Relaxed structures: Pd9Sn2Bi

The amount of Cd in Pd9Sn2Bi was varied, by putting it in place of one Sn atom in cells of 48 and 24 atoms. In each cell the atoms and the lattice relaxed.

Cd substituting for Sn in Pd9Sn2Bi (P4/mmm), 12.5% Cd, relaxed in r2SCAN:
{"group": "I4mm", "cell": {"a": 8.07, "c": 24.159}, "sites": [["Bi", "2a", 0, 0, 0.2482], ["Bi", "2a", 0, 0, 0.7507], ["Bi", "4b", 0, 0.5, 0.2491], ["Cd", "2a", 0, 0, 0.0813], ["Pd", "8c", 0.2486, 0.2486, 0.5823], ["Pd", "8c", 0.2491, 0.2491, 0.4174], ["Pd", "8c", 0.2496, 0.2496, 0.7506], ["Pd", "8d", 0, 0.2489, 0.6639], ["Pd", "8d", 0, 0.2489, 0.4998], ["Pd", "8d", 0, 0.25, 0.8371], ["Pd", "8d", 0, 0.2503, 0.336], ["Pd", "8d", 0, 0.2517, 0.1636], ["Pd", "8d", 0, 0.252, 0.9996], ["Sn", "2a", 0, 0, 0.4183], ["Sn", "2a", 0, 0, 0.5811], ["Sn", "2a", 0, 0, 0.9205], ["Sn", "4b", 0, 0.5, 0.081], ["Sn", "4b", 0, 0.5, 0.4194]]}

Cd substituting for Sn in Pd9Sn2Bi (P4/mmm), 12.5% Cd, relaxed in PBEsol:
{"group": "I4mm", "cell": {"a": 8.008, "c": 23.976}, "sites": [["Bi", "2a", 0, 0, 0.2486], ["Bi", "2a", 0, 0, 0.7506], ["Bi", "4b", 0, 0.5, 0.249], ["Cd", "2a", 0, 0, 0.0814], ["Pd", "8c", 0.2489, 0.2489, 0.5824], ["Pd", "8c", 0.2492, 0.2492, 0.4172], ["Pd", "8c", 0.2496, 0.2496, 0.7505], ["Pd", "8d", 0, 0.249, 0.4998], ["Pd", "8d", 0, 0.249, 0.6641], ["Pd", "8d", 0, 0.2502, 0.8367], ["Pd", "8d", 0, 0.2504, 0.3358], ["Pd", "8d", 0, 0.2512, 0.1638], ["Pd", "8d", 0, 0.2515, 0.9997], ["Sn", "2a", 0, 0, 0.4183], ["Sn", "2a", 0, 0, 0.5812], ["Sn", "2a", 0, 0, 0.9202], ["Sn", "4b", 0, 0.5, 0.081], ["Sn", "4b", 0, 0.5, 0.4195]]}

Cd substituting for Sn in Pd9Sn2Bi (P4/mmm), 12.5% Cd, relaxed in HSE06:
{"group": "I4mm", "cell": {"a": 8.056, "c": 24.131}, "sites": [["Bi", "2a", 0, 0, 0.2507], ["Bi", "2a", 0, 0, 0.7481], ["Bi", "4b", 0, 0.5, 0.2492], ["Cd", "2a", 0, 0, 0.5815], ["Pd", "8c", 0.2479, 0.2479, 0.0824], ["Pd", "8c", 0.2492, 0.2492, 0.9172], ["Pd", "8c", 0.2495, 0.2495, 0.2506], ["Pd", "8d", 0, 0.2487, 0.1644], ["Pd", "8d", 0, 0.2487, 0.9996], ["Pd", "8d", 0, 0.25, 0.3367], ["Pd", "8d", 0, 0.2502, 0.8356], ["Pd", "8d", 0, 0.2524, 0.6643], ["Pd", "8d", 0, 0.2526, 0.4994], ["Sn", "2a", 0, 0, 0.0811], ["Sn", "2a", 0, 0, 0.4206], ["Sn", "2a", 0, 0, 0.9182], ["Sn", "4b", 0, 0.5, 0.081], ["Sn", "4b", 0, 0.5, 0.4193]]}

Cd substituting for Sn in Pd9Sn2Bi (P4/mmm), 25% Cd, relaxed in r2SCAN:
{"group": "I4mm", "cell": {"a": 5.7, "c": 24.189}, "sites": [["Bi", "2a", 0, 0, 0.4981], ["Bi", "2a", 0, 0, 0.9993], ["Cd", "2a", 0, 0, 0.3315], ["Pd", "4b", 0, 0.5, 0.0011], ["Pd", "4b", 0, 0.5, 0.1671], ["Pd", "4b", 0, 0.5, 0.3323], ["Pd", "8c", 0.249, 0.249, 0.9141], ["Pd", "8c", 0.2491, 0.2491, 0.7494], ["Pd", "8c", 0.2498, 0.2498, 0.5865], ["Sn", "2a", 0, 0, 0.1702], ["Sn", "2a", 0, 0, 0.6696], ["Sn", "2a", 0, 0, 0.8306]]}

Cd substituting for Sn in Pd9Sn2Bi (P4/mmm), 25% Cd, relaxed in PBEsol:
{"group": "I4mm", "cell": {"a": 5.656, "c": 24.008}, "sites": [["Bi", "2a", 0, 0, 0.4985], ["Bi", "2a", 0, 0, 0.999], ["Cd", "2a", 0, 0, 0.3315], ["Pd", "4b", 0, 0.5, 0.0009], ["Pd", "4b", 0, 0.5, 0.167], ["Pd", "4b", 0, 0.5, 0.3324], ["Pd", "8c", 0.2494, 0.2494, 0.7495], ["Pd", "8c", 0.2494, 0.2494, 0.9142], ["Pd", "8c", 0.2498, 0.2498, 0.5862], ["Sn", "2a", 0, 0, 0.1699], ["Sn", "2a", 0, 0, 0.6696], ["Sn", "2a", 0, 0, 0.8309]]}

Cd substituting for Sn in Pd9Sn2Bi (P4/mmm), 25% Cd, relaxed in HSE06:
{"group": "I4mm", "cell": {"a": 5.693, "c": 24.157}, "sites": [["Bi", "2a", 0, 0, 0.4979], ["Bi", "2a", 0, 0, 0.9995], ["Cd", "2a", 0, 0, 0.3316], ["Pd", "4b", 0, 0.5, 0.0011], ["Pd", "4b", 0, 0.5, 0.1668], ["Pd", "4b", 0, 0.5, 0.3325], ["Pd", "8c", 0.2484, 0.2484, 0.9148], ["Pd", "8c", 0.2488, 0.2488, 0.7492], ["Pd", "8c", 0.2497, 0.2497, 0.5861], ["Sn", "2a", 0, 0, 0.1702], ["Sn", "2a", 0, 0, 0.6695], ["Sn", "2a", 0, 0, 0.8305]]}
